Relaxed structures: YAg2Al2

In YAg2Al2, a fraction x of the Y atoms was replaced by La. Every composition used one cell of 15 atoms with 3 of these sites, and the atoms and the lattice relaxed.

YAg2Al2 (Fmmm), relaxed in r2SCAN:
{"group": "Fmmm", "cell": {"a": 5.91, "b": 5.949, "c": 11.371}, "sites": [["Ag", "8i", 0, 0, 0.3833], ["Al", "8f", 0.25, 0.25, 0.25], ["Y", "4a", 0, 0, 0]]}

YAg2Al2 (Fmmm), relaxed in PBEsol:
{"group": "Fmmm", "cell": {"a": 5.812, "b": 5.84, "c": 11.534}, "sites": [["Ag", "8i", 0, 0, 0.3855], ["Al", "8f", 0.25, 0.25, 0.25], ["Y", "4a", 0, 0, 0]]}

YAg2Al2 (Fmmm), relaxed in HSE06:
{"group": "Fmmm", "cell": {"a": 5.921, "b": 5.965, "c": 11.439}, "sites": [["Ag", "8i", 0, 0, 0.3833], ["Al", "8f", 0.25, 0.25, 0.25], ["Y", "4a", 0, 0, 0]]}

LaY2Ag6Al6 (Fmmm), relaxed in PBEsol:
{"group": "Fmmm", "cell": {"a": 5.957, "b": 11.348, "c": 17.784}, "sites": [["Ag", "8h", 0, 0.1185, 0.5], ["Ag", "16m", 0, 0.1166, 0.1687], ["Al", "8f", 0.25, 0.25, 0.25], ["Al", "16j", 0.25, 0.25, 0.0851], ["La", "4a", 0, 0, 0], ["Y", "8i", 0, 0, 0.3322]]}

LaY2Ag6Al6 (Fmmm), relaxed in HSE06:
{"group": "Fmmm", "cell": {"a": 6.034, "b": 11.422, "c": 18.012}, "sites": [["Ag", "8h", 0, 0.1198, 0.5], ["Ag", "16m", 0, 0.1175, 0.1688], ["Al", "8f", 0.25, 0.25, 0.25], ["Al", "16j", 0.25, 0.25, 0.0854], ["La", "4a", 0, 0, 0], ["Y", "8i", 0, 0, 0.3322]]}

La2YAg6Al6 (Fmmm), relaxed in PBEsol:
{"group": "Fmmm", "cell": {"a": 6.033, "b": 11.299, "c": 18.037}, "sites": [["Ag", "8h", 0, 0.1177, 0], ["Ag", "16m", 0, 0.1195, 0.3353], ["Al", "8f", 0.25, 0.25, 0.25], ["Al", "16j", 0.25, 0.25, 0.0816], ["La", "8i", 0, 0, 0.1657], ["Y", "4b", 0, 0, 0.5]]}

La2YAg6Al6 (Fmmm), relaxed in HSE06:
{"group": "Fmmm", "cell": {"a": 6.105, "b": 11.399, "c": 18.27}, "sites": [["Ag", "8h", 0, 0.1185, 0], ["Ag", "16m", 0, 0.1207, 0.3353], ["Al", "8f", 0.25, 0.25, 0.25], ["Al", "16j", 0.25, 0.25, 0.0814], ["La", "8i", 0, 0, 0.1656], ["Y", "4b", 0, 0, 0.5]]}

LaAg2Al2 (Fmmm), relaxed in r2SCAN:
{"group": "Fmmm", "cell": {"a": 6.167, "b": 6.176, "c": 11.297}, "sites": [["Ag", "8i", 0, 0, 0.378], ["Al", "8f", 0.25, 0.25, 0.25], ["La", "4a", 0, 0, 0]]}

LaAg2Al2 (Fmmm), relaxed in PBEsol:
{"group": "Fmmm", "cell": {"a": 6.106, "b": 6.108, "c": 11.232}, "sites": [["Ag", "8i", 0, 0, 0.3792], ["Al", "8f", 0.25, 0.25, 0.25], ["La", "4a", 0, 0, 0]]}
